Relaxed structures: Ru2CoAl3

One point defect at a time was put into Ru2CoAl3: Al vacancy (14-fold site); Ru vacancy. The perfect cell has 24 atoms. Its lattice was held, and the atoms relaxed.

A neutral Al vacancy (14-fold site) in Ru2CoAl3 (Cmmm), 24-atom cell, relaxed in PBEsol:
23
Lattice="2.0659 -6.1913 2.961 2.0659 6.1913 2.961 -4.1318 0 5.922" pbc="T T T"
Al 0 0.03 2.961
Al 2.064 2.012 3.056
Ru 2.163 -4.15 4.379
Ru 0.007 -2.031 4.439
Co -2.055 0.049 4.447
Ru 2.059 4.16 4.444
Co 2.058 -0.009 4.473
Ru -0.097 2.041 4.504
Al 0.002 -4.179 5.827
Al 2.066 -2.052 5.922
Al -2.066 -2.015 5.922
Al 2.066 2.036 5.922
Al 0.005 4.208 5.939
Al -0.018 -0.03 5.957
Ru -1.976 -4.145 7.444
Ru 0.007 -2.112 7.417
Co -2.076 0.049 7.397
Co 2.074 -0.009 7.371
Ru -0.09 2.046 7.361
Ru -2.072 4.079 7.388
Al -2.048 6.162 8.848
Al -2.071 -1.983 8.866
Al 0 -0.001 8.883

A neutral Ru vacancy in Ru2CoAl3 (Cmmm), 24-atom cell, relaxed in PBEsol:
23
Lattice="2.0659 -6.1913 2.961 2.0659 6.1913 2.961 -4.1318 0 5.922" pbc="T T T"
Al 2.066 -2.024 2.964
Al 0.006 -0.009 2.956
Ru 2.063 -4.165 4.42
Ru 0 -2.068 4.441
Co -2.048 -0.003 4.431
Ru 0 2.012 4.441
Ru 2.079 4.162 4.439
Co 2.048 -0.003 4.452
Al -0.017 -4.163 5.943
Al -2.066 -2.024 5.918
Al 2.066 -2.039 5.926
Al -0.006 -0.009 5.927
Al -2.078 2.032 5.916
Al 2.082 2.028 5.9
Al 0 4.153 5.918
Ru -0.013 -2.029 7.404
Co -2.066 0.005 7.402
Co 2.066 0.016 7.402
Ru 0.003 2.027 7.424
Ru -2.066 4.174 7.402
Al -2.059 -6.164 8.854
Al -0.007 0.027 8.912
Al -2.054 2.032 8.888
